Relaxed structures: Cs4InVP4

Shear strain was applied to Cs4InVP4 between [010] and [100]. The strain is the decrease of the right angle between them, in hundredths of a radian. Indices refer to the conventional cell of the ordered crystal (I222). Only the atoms relaxed in the strained cells.

Cs4InVP4 (I222), +2.25% shear strain between [010] and [100], relaxed in PBE (VASP):
{"group": "C2", "cell": {"a": 10.05, "b": 14.327, "c": 6.312, "beta": 127.6}, "sites": [["Cs", "4c", 0.157, 0.1497, 0.397], ["Cs", "4c", 0.1593, 0.8497, 0.9246], ["In", "2b", 0, 0.5005, 0.5], ["P", "4c", 0.167, 0.4081, 0.3806], ["P", "4c", 0.1683, 0.5922, 0.9482], ["V", "2a", 0, 0.5001, 0]]}

Cs4InVP4 (I222), +4.5% shear strain between [010] and [100], relaxed in PBE (VASP):
{"group": "C2", "cell": {"a": 9.939, "b": 14.327, "c": 6.313, "beta": 126.81}, "sites": [["Cs", "4c", 0.1564, 0.1496, 0.399], ["Cs", "4c", 0.1611, 0.8492, 0.9294], ["In", "2b", 0, 0.5011, 0.5], ["P", "4c", 0.1663, 0.4082, 0.3768], ["P", "4c", 0.169, 0.5923, 0.9456], ["V", "2a", 0, 0.5003, 0]]}

Cs4InVP4 (I222), +6.75% shear strain between [010] and [100], relaxed in PBE (VASP):
{"group": "C2", "cell": {"a": 9.828, "b": 14.327, "c": 6.315, "beta": 126.01}, "sites": [["Cs", "4c", 0.1562, 0.1496, 0.4011], ["Cs", "4c", 0.1636, 0.8486, 0.9351], ["In", "2b", 0, 0.5017, 0.5], ["P", "4c", 0.1657, 0.4084, 0.3731], ["P", "4c", 0.1697, 0.5924, 0.9431], ["V", "2a", 0, 0.5004, 0]]}
